Computed properties of Ag2MgGeSeTe3 (Cm)

This crystal was built from Ag2CdGeSeTe3 (Cm) by replacing Cd by Mg.

Method
Structure relaxed by r2SCAN in our DFT code. Relaxed separately: the hybrid HSE06 (our DFT code) and PBEsol (our DFT code).

Computing times, on virtual CPUs of a shared AMD EPYC server
Method | k-points | One run
r2SCAN (our DFT code) | 7×7×6 | 2.8 min on 2 CPUs
PBEsol (our DFT code) | 7×7×6 | 3.3 min on 1 CPU
OFR2 (VASP) | 7×7×6 | not given
LAK (VASP) | 7×7×6 | not given
B3PW91 (VASP) | 3×3×2 | not given
HSE06 (our DFT code) | 7×7×6 | 1.8 min on 12 CPUs
One run is the wall time to compute the 8-atom cell from scratch, at fixed geometry with those k-points, plus any analysis of its bands, orbitals and charges, which differs between methods. Semilocal runs correct the energies, forces and stresses of B3PW91 (VASP) for a coarse k-mesh, and a single run's time leaves them out.

Spin-orbit coupling is left out of the properties listed below, though the crystal holds Te.

Structure
data_Ag2MgGeSeTe3
_symmetry_space_group_name_H-M 'Cm'
_symmetry_Int_Tables_number 8
_cell_length_a 8.74
_cell_length_b 8.845
_cell_length_c 7.621
_cell_angle_alpha 90
_cell_angle_beta 124.44
_cell_angle_gamma 90
loop_
_atom_site_label
_atom_site_fract_x
_atom_site_fract_y
_atom_site_fract_z
Ge1 0.9942 0 0.5136
Se1 0.8832 0 0.7409
Ag1 0.0008 0.2358 0.9981
Mg1 0.5195 0 0.5252
Te1 0.3579 0 0.764
Te2 0.3827 0.2626 0.268

Mg has 1 Se at 2.63 and 3 Te at 2.83 to 2.87 Å; Ag has 1 Se at 2.64 and 3 Te at 2.77 Å; Ge has 1 Se at 2.42 and 3 Te at 2.61 to 2.62 Å.

Properties
Property | Method and value
Band gap (eV) | r2SCAN gives 0.34, HSE06 gives 0.81, PBEsol gives 0.07
Formation energy (eV/atom) | r2SCAN gives −0.365, HSE06 gives −0.408, PBEsol gives −0.252
Volume per atom (Å³) | r2SCAN gives 30.37, HSE06 gives 30.51, PBEsol gives 29.55
Harmonic-mean electron mass (m_e) | r2SCAN gives 0.092, HSE06 gives 0.124
Harmonic-mean hole mass (m_e) | r2SCAN gives 0.21, HSE06 gives 0.27

The hybrid B3PW91 in the program VASP disagrees on the band gap, giving 1.09 eV.

Stability
At 0 K, r2SCAN finds no imaginary vibration at the zone centre.